Relaxed structures: Hg2NiTeO6

One point defect at a time was put into Hg2NiTeO6: O vacancy; Hg vacancy; Te-on-Hg antisite. The perfect cell has 40 atoms. Its lattice was held, and the atoms relaxed.

Hg2NiTeO6 (R-3), spin-polarized, not the ground state, relaxed in r2SCAN:
{"group": "R-3", "cell": {"a": 5.49, "c": 13.613}, "sites": [["Hg", "6c", 0, 0, 0.2499], ["Ni", "3a", 0, 0, 0], ["O", "18f", 0.0159, 0.6024, 0.2484], ["Te", "3b", 0, 0, 0.5]]}

Hg2NiTeO6 (R-3), spin-polarized, not the ground state, relaxed in PBEsol:
{"group": "R-3", "cell": {"a": 5.483, "c": 13.517}, "sites": [["Hg", "6c", 0, 0, 0.2492], ["Ni", "3a", 0, 0, 0], ["O", "18f", 0.0105, 0.6019, 0.2496], ["Te", "3b", 0, 0, 0.5]]}

A neutral O vacancy in Hg2NiTeO6 (R-3), 40-atom cell, spin-polarized, not the ground state, relaxed in r2SCAN:
39
Lattice="5.4897 3.1695 -4.5378 -5.4897 3.1695 -4.5378 0 6.339 4.5378" pbc="T T T"
Te -2.75 4.772 -6.778
Hg 0.004 6.349 -5.778
O 1.153 4.425 -5.676
O 1.009 8.295 -5.679
O -2.23 6.246 -5.613
Hg 0.015 9.518 -3.46
O -3.772 2.816 -3.351
O 1.694 2.803 -3.388
Hg -2.706 4.769 -3.355
Hg 2.727 4.778 -3.394
O 4.978 4.854 -3.405
O -1.101 7.672 -3.351
O 2.242 9.627 -3.398
O -3.902 6.661 -3.344
O 1.69 6.743 -3.334
O -1.144 11.441 -3.285
Te -0.034 6.261 -2.395
Te -2.726 1.583 -2.259
O -1.738 5.937 -1.295
O 1.157 1.272 -1.171
O 3.905 6.039 -1.195
Hg -2.705 7.924 -1.166
Hg 2.706 7.909 -1.206
O -2.224 3.074 -1.139
Hg 0.013 3.193 -1.092
O 1.076 5.088 -1.124
O 0.454 7.681 -1.133
O -4.974 7.835 -1.111
O 3.77 9.859 -1.143
O -1.737 9.949 -0.991
Ni 0.029 9.355 -0.138
Ni -2.746 4.771 -0.004
Ni 2.748 4.776 0.005
O -1.017 4.405 1.143
Hg 0.03 6.335 1.072
O 2.271 6.438 1.185
O -1.125 8.259 1.205
Te 0 3.188 2.272
Ni 0.001 6.345 4.526

A neutral O vacancy in Hg2NiTeO6 (R-3), 40-atom cell, spin-polarized, not the ground state, relaxed in PBEsol:
39
Lattice="5.4827 3.1654 -4.5056 -5.4827 3.1654 -4.5056 0 6.3309 4.5056" pbc="T T T"
Te -2.749 4.761 -6.729
Hg 0.01 6.337 -5.78
O 1.107 4.378 -5.644
O 1.005 8.262 -5.612
O -2.204 6.207 -5.468
O 2.26 9.652 -3.491
O 1.696 2.831 -3.381
Hg -2.667 4.772 -3.356
Hg 2.71 4.789 -3.362
O 4.954 4.834 -3.417
Hg 0.037 9.515 -3.45
O -3.793 2.868 -3.31
O -3.883 6.677 -3.334
O 1.74 6.823 -3.274
O -1.143 7.723 -3.268
O -1.096 11.448 -3.244
Te -0.001 6.279 -2.386
Te -2.726 1.586 -2.246
O -1.785 5.815 -1.375
O 1.106 1.254 -1.179
O 1.156 5.019 -1.19
O 3.868 6.016 -1.187
Hg -2.703 7.873 -1.196
Hg 2.694 7.9 -1.16
O 3.787 9.795 -1.157
Hg -0.014 3.204 -1.117
O -4.962 7.841 -1.071
O -2.241 3.034 -1.02
O 0.438 7.623 -1.018
O -1.75 9.883 -0.953
Ni 0.011 9.346 -0.151
Ni 0.005 0.012 -0.012
Ni -2.741 4.769 -0.019
Ni 2.743 4.766 0
O -1.025 4.443 1.099
Hg 0.025 6.344 1.135
O 2.258 6.432 1.108
O -1.071 8.312 1.246
Te -0.007 3.187 2.242

A neutral Hg vacancy in Hg2NiTeO6 (R-3), 40-atom cell, spin-polarized, not the ground state, relaxed in r2SCAN:
{"group": "R3", "cell": {"a": 10.979, "c": 13.613}, "sites": [["Hg", "3a", 0, 0, 0.7505], ["Hg", "9b", 0.0005, 0.4995, 0.2507], ["Hg", "9b", 0.0006, 0.5006, 0.7499], ["Ni", "3a", 0, 0, 0.0039], ["Ni", "9b", 0.0081, 0.506, 0.9971], ["O", "9b", 0.0066, 0.7064, 0.75], ["O", "9b", 0.0082, 0.2088, 0.7531], ["O", "9b", 0.0351, 0.1643, 0.4229], ["O", "9b", 0.0403, 0.8669, 0.915], ["O", "9b", 0.0427, 0.3687, 0.9161], ["O", "9b", 0.1298, 0.6711, 0.9134], ["O", "9b", 0.1588, 0.1254, 0.5831], ["O", "9b", 0.1777, 0.0426, 0.0799], ["Te", "3a", 0, 0, 0.4986], ["Te", "9b", 0.1668, 0.8293, 0.8347]]}

A neutral Hg vacancy in Hg2NiTeO6 (R-3), 40-atom cell, spin-polarized, not the ground state, relaxed in PBEsol:
{"group": "R3", "cell": {"a": 10.965, "c": 13.517}, "sites": [["Hg", "3a", 0, 0, 0.7511], ["Hg", "9b", 0.0002, 0.4987, 0.25], ["Hg", "9b", 0.0012, 0.5003, 0.7507], ["Ni", "3a", 0, 0, 0.0037], ["Ni", "9b", 0.0072, 0.506, 0.9968], ["O", "9b", 0.0023, 0.7025, 0.7494], ["O", "9b", 0.007, 0.207, 0.7522], ["O", "9b", 0.0357, 0.1677, 0.4223], ["O", "9b", 0.038, 0.8663, 0.9168], ["O", "9b", 0.0405, 0.3699, 0.9166], ["O", "9b", 0.1322, 0.6685, 0.9141], ["O", "9b", 0.1609, 0.1276, 0.5845], ["O", "9b", 0.176, 0.0413, 0.0774], ["Te", "3a", 0, 0, 0.4982], ["Te", "9b", 0.1662, 0.8281, 0.835]]}

A neutral Te-on-Hg antisite in Hg2NiTeO6 (R-3), 40-atom cell, spin-polarized, not the ground state, relaxed in r2SCAN:
{"group": "R3", "cell": {"a": 10.979, "c": 13.613}, "sites": [["Hg", "3a", 0, 0, 0.7641], ["Hg", "9b", 0.0028, 0.502, 0.7508], ["Hg", "9b", 0.1718, 0.8254, 0.584], ["Ni", "3a", 0, 0, 0.0043], ["Ni", "9b", 0.1678, 0.3359, 0.3314], ["O", "9b", 0.0009, 0.7013, 0.7603], ["O", "9b", 0.0067, 0.3057, 0.2333], ["O", "9b", 0.0114, 0.2073, 0.7475], ["O", "9b", 0.0275, 0.1552, 0.3863], ["O", "9b", 0.0493, 0.8753, 0.9158], ["O", "9b", 0.1366, 0.6847, 0.9198], ["O", "9b", 0.1639, 0.139, 0.5959], ["O", "9b", 0.1777, 0.0449, 0.0798], ["Te", "3a", 0, 0, 0.2943], ["Te", "3a", 0, 0, 0.5277], ["Te", "9b", 0.1649, 0.3338, 0.8317]]}

A neutral Te-on-Hg antisite in Hg2NiTeO6 (R-3), 40-atom cell, spin-polarized, not the ground state, relaxed in PBEsol:
{"group": "R3", "cell": {"a": 10.965, "c": 13.517}, "sites": [["Hg", "3a", 0, 0, 0.7624], ["Hg", "9b", 0.0038, 0.5018, 0.7516], ["Hg", "9b", 0.1705, 0.8283, 0.5845], ["Ni", "3a", 0, 0, 0.0032], ["Ni", "9b", 0.1664, 0.8326, 0.3323], ["O", "9b", 0.0075, 0.2043, 0.746], ["O", "9b", 0.0076, 0.3053, 0.2373], ["O", "9b", 0.0295, 0.1541, 0.3926], ["O", "9b", 0.0339, 0.668, 0.4244], ["O", "9b", 0.044, 0.8724, 0.917], ["O", "9b", 0.1377, 0.6804, 0.9217], ["O", "9b", 0.173, 0.14, 0.5882], ["O", "9b", 0.174, 0.0414, 0.0799], ["Te", "3a", 0, 0, 0.2905], ["Te", "3a", 0, 0, 0.5222], ["Te", "9b", 0.0003, 0.4986, 0.4985]]}
